CaBi2SiO6 (R3)

CaBi2SiO6 was derived from CaBi2SnO6 (R3) by replacing Sn by Si.

Structure relaxed by r2SCAN in the program VASP. Also run on that structure: the hybrid HSE06 (VASP). Relaxed separately: PBEsol (VASP).

Computing times, on virtual CPUs of a shared Intel Xeon server
Method | k-points | One run
r2SCAN (VASP) | 7×7×7 | not given
r2SCAN (GPAW) | 7×7×7 | 7.2 min on 8 CPUs
PBEsol (VASP) | 7×7×7 | not given
SCAN (VASP) | 7×7×7 | not given
LMBJ (VASP) | 7×7×7 | not given
HSE06 (VASP) | 6×6×6 | not given
DD-r2SCANH (VASP) | 4×4×4 | not given
One run is the wall time to compute the 10-atom cell from scratch, at fixed geometry with those k-points, plus any analysis of its bands, orbitals and charges, which differs between methods. HSE06 (VASP) takes its exact exchange from every second k-point along each axis. One run of DD-r2SCANH (VASP) leaves out the run for its permittivity.

Spin-orbit coupling is left out of the properties listed below, though the crystal holds Bi.

The crystal is trigonal (R3). Its primitive cell in extended XYZ format, in Å:
10
Lattice="2.8121 1.6236 4.6582 -2.8121 1.6236 4.6582 0 -3.2471 4.6582" pbc="T T T"
O -0.371 1.49 7.742
O 1.476 -0.424 7.742
O -1.105 -1.066 7.742
O -1.389 0.28 5.642
O 0.937 1.063 5.642
O 0.452 -1.343 5.642
Ca 0 0 13.932
Si 0 0 6.817
Bi 0 0 10.809
Bi 0 0 3.834

Ca has 6 O at 2.21 to 2.36 Å; Si has 6 O at 1.79 to 1.84 Å; Bi has 6 O at 2.30 to 2.56 Å.

Band gap (eV): r2SCAN gives 3.29, HSE06 gives 4.01, PBEsol gives 2.83
Formation energy (eV/atom): r2SCAN gives −2.142, PBEsol gives −2.090
Volume per atom (Å³): r2SCAN gives 12.76, PBEsol gives 12.59
Harmonic-mean electron mass (m_e): r2SCAN gives 0.738
Harmonic-mean hole mass (m_e): r2SCAN gives 1.97, PBEsol gives 1.84

In r2SCAN the gap is nearly direct; the valence edge is mainly O p; the conduction edge is mainly Bi p and O p. Local-orbital LDA in the program SIESTA disagrees on the harmonic-mean electron mass, giving 0.541 m_e.

At 0 K, the machine-learned potential SevenNet-l3i5 finds no imaginary vibration at the zone centre.